Relaxed structures: NpSi

Films of NpSi with (001) faces were cut to different thicknesses. Each has the bulk's composition, and bare surfaces. The in-plane lattice was held at the bulk's, and all atoms relaxed.

NpSi (Cmcm), relaxed in r2SCAN:
{"group": "Cmcm", "cell": {"a": 3.532, "b": 11.615, "c": 6.855}, "sites": [["Np", "4c", 0, 0.2349, 0.25], ["Np", "4c", 0, 0.4067, 0.75], ["Si", "8f", 0, 0.0931, 0.5798]]}

NpSi (Cmcm), relaxed in PBEsol:
{"group": "Cmcm", "cell": {"a": 3.506, "b": 11.54, "c": 6.785}, "sites": [["Np", "4c", 0, 0.2359, 0.25], ["Np", "4c", 0, 0.4074, 0.75], ["Si", "8f", 0, 0.0941, 0.5787]]}

The (001) surface of NpSi (Cmcm), 6.8 Å film, relaxed in r2SCAN:
8
Lattice="6.0716 -0.0007 0 -1.0271 3.3796 0 0 0 18.7179" pbc="T T F"
Si 0.947 0.288 6.582
Np 4.498 1.367 7.632
Np 2.405 2.576 7.678
Si 1.027 0.312 8.87
Si 4.017 3.067 9.848
Np 2.64 0.802 11.04
Np 0.547 2.012 11.086
Si 4.098 3.091 12.136

The (001) surface of NpSi (Cmcm), 6.8 Å film, relaxed in PBEsol:
8
Lattice="6.031 0.0009 0 -1.0193 3.3541 0 0 0 18.7179" pbc="T T F"
Si 0.95 0.289 6.572
Np 4.483 1.362 7.669
Np 2.39 2.558 7.715
Si 1.024 0.311 8.851
Si 3.988 3.044 9.867
Np 2.622 0.797 11.003
Np 0.529 1.992 11.049
Si 4.062 3.066 12.146

The (001) surface of NpSi (Cmcm), 10.2 Å film, relaxed in r2SCAN:
12
Lattice="6.0716 -0.0007 0 -1.0271 3.3796 0 0 0 22.1105" pbc="T T F"
Si 0.963 0.292 6.543
Np 4.534 1.378 7.629
Np 2.441 2.587 7.634
Si 1.059 0.321 8.826
Si 4.028 3.07 9.876
Np 2.631 0.799 11.055
Np 0.541 2.01 11.055
Si 4.028 3.07 12.234
Si 1.059 0.321 13.284
Np 4.534 1.378 14.482
Np 2.441 2.587 14.476
Si 0.963 0.292 15.567

The (001) surface of NpSi (Cmcm), 10.2 Å film, relaxed in PBEsol:
12
Lattice="6.031 0.0009 0 -1.0193 3.3541 0 0 0 22.1105" pbc="T T F"
Si 0.962 0.292 6.566
Np 4.511 1.371 7.68
Np 2.42 2.567 7.688
Si 1.059 0.322 8.842
Si 3.991 3.045 9.888
Np 2.619 0.796 11.055
Np 0.526 1.992 11.055
Si 3.991 3.045 12.223
Si 1.059 0.322 13.269
Np 4.511 1.371 14.43
Np 2.42 2.567 14.422
Si 0.962 0.292 15.544

The (001) surface of NpSi (Cmcm), 13.6 Å film, relaxed in r2SCAN:
16
Lattice="6.0716 -0.0007 0 -1.0271 3.3796 0 0 0 25.5031" pbc="T T F"
Si 0.894 0.271 6.535
Np 4.466 1.357 7.607
Np 2.372 2.566 7.609
Si 0.995 0.302 8.822
Si 3.96 3.049 9.846
Np 2.585 0.785 11.04
Np 0.496 1.996 11.062
Si 4.009 3.064 12.182
Si 1.036 0.315 13.321
Np 4.549 1.382 14.442
Np 2.46 2.593 14.463
Si 1.085 0.33 15.657
Si 4.05 3.076 16.681
Np 2.673 0.812 17.894
Np 0.579 2.021 17.897
Si 4.151 3.107 18.968

The (001) surface of NpSi (Cmcm), 13.6 Å film, relaxed in PBEsol:
16
Lattice="6.031 0.0009 0 -1.0193 3.3541 0 0 0 25.5031" pbc="T T F"
Si 0.914 0.277 6.57
Np 4.463 1.356 7.675
Np 2.371 2.552 7.682
Si 1.012 0.307 8.849
Si 3.945 3.031 9.881
Np 2.587 0.786 11.054
Np 0.495 1.982 11.069
Si 3.969 3.038 12.204
Si 1.043 0.317 13.299
Np 4.517 1.372 14.434
Np 2.424 2.568 14.449
Si 1.067 0.324 15.622
Si 4 3.047 16.654
Np 2.64 0.802 17.821
Np 0.549 1.999 17.828
Si 4.098 3.077 18.933

The (001) surface of NpSi (Cmcm), 17.0 Å film, relaxed in r2SCAN:
20
Lattice="6.0716 -0.0007 0 -1.0271 3.3796 0 0 0 28.8957" pbc="T T F"
Si 0.938 0.285 6.514
Np 4.512 1.371 7.591
Np 2.418 2.58 7.593
Si 1.039 0.315 8.801
Si 4.006 3.063 9.833
Np 2.626 0.798 11.019
Np 0.536 2.009 11.039
Si 4.041 3.074 12.178
Si 1.069 0.325 13.289
Np 4.557 1.384 14.448
Np 2.47 2.596 14.448
Si 1.069 0.325 15.607
Si 4.041 3.074 16.717
Np 2.626 0.798 17.877
Np 0.536 2.009 17.857
Si 4.006 3.063 19.063
Si 1.039 0.315 20.095
Np 4.512 1.371 21.305
Np 2.418 2.58 21.303
Si 0.938 0.285 22.382

The (001) surface of NpSi (Cmcm), 17.0 Å film, relaxed in PBEsol:
20
Lattice="6.031 0.0009 0 -1.0193 3.3541 0 0 0 28.8957" pbc="T T F"
Si 0.945 0.287 6.567
Np 4.495 1.366 7.676
Np 2.404 2.562 7.682
Si 1.043 0.317 8.845
Si 3.978 3.04 9.882
Np 2.616 0.795 11.051
Np 0.523 1.991 11.065
Si 3.993 3.045 12.213
Si 1.064 0.323 13.291
Np 4.524 1.374 14.448
Np 2.432 2.571 14.448
Si 1.064 0.323 15.605
Si 3.993 3.045 16.683
Np 2.616 0.795 17.845
Np 0.523 1.991 17.83
Si 3.978 3.04 19.014
Si 1.043 0.317 20.05
Np 4.495 1.366 21.219
Np 2.404 2.562 21.214
Si 0.945 0.287 22.328
